Relaxed structures: LiCl2

In LiCl2, every Cl atom was replaced by F, Br or I. Each began in the structure of LiCl2, and the atoms and the lattice relaxed within its symmetry.

LiF2 (P-1), relaxed in PBEsol:
{"group": "P-1", "cell": {"a": 3.209, "b": 3.245, "c": 7.392, "alpha": 93.34, "beta": 90.24, "gamma": 119.57}, "sites": [["F", "2i", 0.052, 0.103, 0.9102], ["F", "2i", 0.1822, 0.3611, 0.6363], ["Li", "2i", 0.1499, 0.3025, 0.3556]]}

LiF2 (P-1), relaxed in r2SCAN:
{"group": "P-1", "cell": {"a": 3.172, "b": 3.202, "c": 7.611, "alpha": 94.27, "beta": 90.23, "gamma": 119.62}, "sites": [["F", "2i", 0.0508, 0.1007, 0.916], ["F", "2i", 0.1845, 0.3659, 0.6348], ["Li", "2i", 0.1483, 0.2988, 0.3667]]}

LiBr2 (P-1), relaxed in PBEsol:
{"group": "P-1", "cell": {"a": 4.325, "b": 4.479, "c": 9.896, "alpha": 98.79, "beta": 90.39, "gamma": 118.41}, "sites": [["Br", "2i", 0.0667, 0.1308, 0.8999], ["Br", "2i", 0.2046, 0.4019, 0.6397], ["Li", "2i", 0.1261, 0.2553, 0.3532]]}

LiBr2 (P-1), relaxed in r2SCAN:
{"group": "P-1", "cell": {"a": 4.341, "b": 4.418, "c": 10.292, "alpha": 97.98, "beta": 91.05, "gamma": 118.29}, "sites": [["Br", "2i", 0.0656, 0.124, 0.9029], ["Br", "2i", 0.2089, 0.3989, 0.6393], ["Li", "2i", 0.1271, 0.2622, 0.3608]]}

LiI2 (P-1), relaxed in PBEsol:
{"group": "P-1", "cell": {"a": 4.533, "b": 4.54, "c": 12.083, "alpha": 90.41, "beta": 92.9, "gamma": 119.88}, "sites": [["I", "2i", 0.1452, 0.0737, 0.8968], ["I", "2i", 0.3813, 0.1944, 0.6395], ["Li", "2i", 0.286, 0.1388, 0.2947]]}
